Crystal record: Nb4InGaC2 (P-6m2)

The starting structure is a calculated one from the Open Quantum Materials Database.

VASP relaxed the cell in r2SCAN, with PBE PAW potentials (C, Ga_d, Nb_sv, In_d), a 520 eV cutoff, Gaussian smearing of 0.1 eV. That geometry also served for the hybrid HSE06 (VASP). A copy was also relaxed with PBEsol (GPAW) and the machine-learned potential PET-MAD-S 1.6.

Computing times, on virtual CPUs of a shared AMD EPYC server
Method | k-points | One run
r2SCAN (VASP) | 15×15×3 | not given
r2SCAN (GPAW) | 15×15×3 | 2.1 min on 8 CPUs
PBEsol (GPAW) | 15×15×3 | 2.8 min on 2 CPUs
revTPSS (VASP) | 15×15×3 | not given
TM (VASP) | 15×15×3 | not given
HSE06 (VASP) | 12×12×2 | not given
PET-MAD-S 1.6 | n/a | under 1 s on 1 CPU
One run is the wall time to compute the 8-atom cell from scratch, at fixed geometry with those k-points, plus any analysis of its bands, orbitals and charges, which differs between methods. HSE06 (VASP) takes its exact exchange from every second k-point along each axis.

The formation energy's elemental references include diamond-cubic C. HSE06 tends to make a metal's bands too wide and its moments too large, so a GGA is often nearer to measurement. The density of states is a broadened average over interpolated bands, and can be 20% or more from the value at the Fermi level itself. The k-mesh alone can make changes of about 3% in the density of states, so its trend here is hardly resolved.

data_Nb4InGaC2
_symmetry_space_group_name_H-M 'P-6m2'
_symmetry_Int_Tables_number 187
_cell_length_a 3.16
_cell_length_b 3.16
_cell_length_c 14.001
_cell_angle_alpha 90
_cell_angle_beta 90
_cell_angle_gamma 120
loop_
_atom_site_label
_atom_site_fract_x
_atom_site_fract_y
_atom_site_fract_z
C1 0.3333 0.6667 0.2591
Ga1 0 0 0.5
Nb1 0.6667 0.3333 0.3458
Nb2 0 0 0.1736
In1 0.6667 0.3333 0

Formation energy (eV/atom): r2SCAN gives −0.597, PBEsol gives −0.583, PET-MAD-S 1.6 gives −0.588
Volume per atom (Å³): r2SCAN gives 15.13, PBEsol gives 14.78, PET-MAD-S 1.6 gives 15.16
Bulk modulus (GPa): PET-MAD-S 1.6 gives 149
Density of states at E_F (states/eV per atom): r2SCAN gives 0.43, HSE06 gives 0.32, PBEsol gives 0.43

It has no band gap in r2SCAN, and the states at the Fermi level are mainly Nb d. It has none in HSE06 either.

At 0 K, PET-MAD-S 1.6 finds no imaginary vibration in a supercell of 32 atoms.